Computed properties of Co2PtSi6 (I4/mmm)

Co2PtSi6 was built from Co2NiSi6 (I4/mmm; itself made from CoSi2 by substitution) by replacing Ni by Pt.

Method
The geometry is from PBE (VASP, 450 eV cutoff) under symmetry constraints. Values from the machine-learned potential SevenNet-0, r2SCAN (GPAW) and revPBE (GPAW) follow a separate relaxation.

Computing times, on virtual CPUs of a shared server
Method | k-points | One run
PBE (VASP) | 8×8×8 | not given
revPBE (GPAW) | 8×8×8 | 3 min on 8 CPUs
r2SCAN (GPAW) | 8×8×8 | 11 min on 8 CPUs
SevenNet-0 | n/a | under 1 s on 1 CPU
One run is the wall time to compute the 9-atom cell from scratch, at fixed geometry with those k-points, plus any analysis of its bands, orbitals and charges, which differs between methods.

The density of states is a broadened average over interpolated bands, and can be 20% or more from the value at the Fermi level itself. The properties listed below are for a state with no moment on Co.

Structure
data_Co2PtSi6
_symmetry_space_group_name_H-M 'I4/mmm'
_symmetry_Int_Tables_number 139
_cell_length_a 3.816
_cell_length_b 3.816
_cell_length_c 17.168
_cell_angle_alpha 90
_cell_angle_beta 90
_cell_angle_gamma 90
loop_
_atom_site_label
_atom_site_fract_x
_atom_site_fract_y
_atom_site_fract_z
Si1 0 0.5 0.25
Si2 0 0.5 0.0954
Co1 0 0 0.3293
Pt1 0 0 0

Properties
Property | Method and value
Formation energy (eV/atom) | PBE gives −0.469, SevenNet-0 gives −0.469, revPBE gives −0.420
Volume per atom (Å³) | PBE gives 13.89, SevenNet-0 gives 13.88, r2SCAN gives 13.61, revPBE gives 14.16
Bulk modulus (GPa) | SevenNet-0 gives 138
Density of states at E_F (states/eV per atom) | PBE gives 0.29, r2SCAN gives 0.26, revPBE gives 0.29
Highest phonon at Γ (cm⁻¹) | SevenNet-0 gives 386

It has no band gap in PBE, and the states at the Fermi level are mainly Co d and Si p.

Stability
At 0 K, local-orbital PBE in the program SIESTA finds no imaginary vibration at the zone centre.